Relaxed structures: Mg2SnZn3S3Se3

In Mg2SnZn3S3Se3, one Se atom in 9 was replaced by As or Sb. All runs used one cell of 36 atoms, in which the atoms and the lattice relaxed.

As substituting for Se in Mg2SnZn3S3Se3 (P31m), 1 in 9, spin-polarized, relaxed in PBE:
36
Lattice="-5.9731 -3.5694 6.9515 -6.0868 3.5142 -7.0766 -0.1047 -6.9576 -6.9515" pbc="T T T"
S -8.161 -4.655 -11.424
S -4.135 -4.671 -11.377
S -6.105 -1.154 -11.291
Se -3.973 -2.385 -8.181
Se -8.217 -2.321 -8.222
Se -6.15 1.258 -8.222
Se -6.1 -5.584 -8.097
As -9.953 -5.95 -7.989
Se -2.246 -5.906 -7.985
Mg -8.12 -4.555 -6.926
Mg -4.118 -4.585 -6.869
Sn -6.098 -1.158 -6.935
S -10.074 -1.192 -4.472
S -8.047 -4.671 -4.426
S -4.077 -4.633 -4.369
S -2.078 -1.171 -4.369
S -6.092 -1.161 -3.882
S -6.088 -8.182 -3.835
Zn -10.034 -5.903 -3.753
Zn -2.084 -5.852 -3.654
Zn -6.077 -5.817 -3.575
Zn -8.124 -2.371 -3.626
Zn -6.06 1.203 -3.626
Zn -4.076 -2.326 -3.519
Se -8.239 -2.513 -1.146
Se -6.033 -5.689 -1.034
Se -4.047 -2.342 -0.992
Sn -5.996 -8.235 -0.073
Mg -10.14 -1.278 0.025
Mg -8.113 -4.729 0.083
Mg -4.005 -4.635 0.122
Mg -2.04 -1.232 0.122
Sn -6.245 -1.073 0.122
Zn -5.999 -5.856 3.297
Zn -8.026 -2.416 3.377
Zn -3.958 -2.394 3.607

Sb substituting for Se in Mg2SnZn3S3Se3 (P31m), 1 in 9, spin-polarized, relaxed in PBE:
36
Lattice="-5.9289 -3.6648 6.9377 -6.1185 3.5325 -7.1671 -0.2093 -6.967 -6.9377" pbc="T T T"
S -8.236 -4.66 -11.542
S -4.22 -4.7 -11.406
S -6.167 -1.165 -11.323
Se -8.29 -2.286 -8.311
Se -6.257 1.234 -8.311
Se -6.106 -5.519 -8.16
Se -4.055 -2.384 -8.214
Sb -9.983 -6.05 -8.067
Se -2.297 -5.911 -8.042
Sn -6.185 -1.154 -6.996
Mg -4.135 -4.579 -6.884
Mg -8.085 -4.474 -6.945
S -10.103 -1.29 -4.604
S -8.061 -4.748 -4.468
S -4.11 -4.648 -4.372
S -2.122 -1.204 -4.372
S -6.122 -8.278 -4.054
S -6.148 -1.176 -3.904
Zn -10.048 -6.012 -3.817
Zn -8.16 -2.439 -3.683
Zn -6.06 1.199 -3.683
Zn -6.096 -5.907 -3.639
Zn -2.137 -5.884 -3.65
Zn -4.15 -2.329 -3.452
Se -8.295 -2.705 -1.222
Se -6.051 -5.808 -1.104
Se -4.222 -2.287 -0.901
Sn -6.122 -8.279 0.027
Mg -10.189 -1.514 -0.008
Mg -8.123 -4.882 0.053
Mg -4.087 -4.647 0.085
Mg -2.111 -1.225 0.085
Sn -6.524 -0.959 0.05
Zn -5.994 -5.96 3.288
Zn -7.953 -2.52 3.298
Zn -3.916 -2.464 3.456
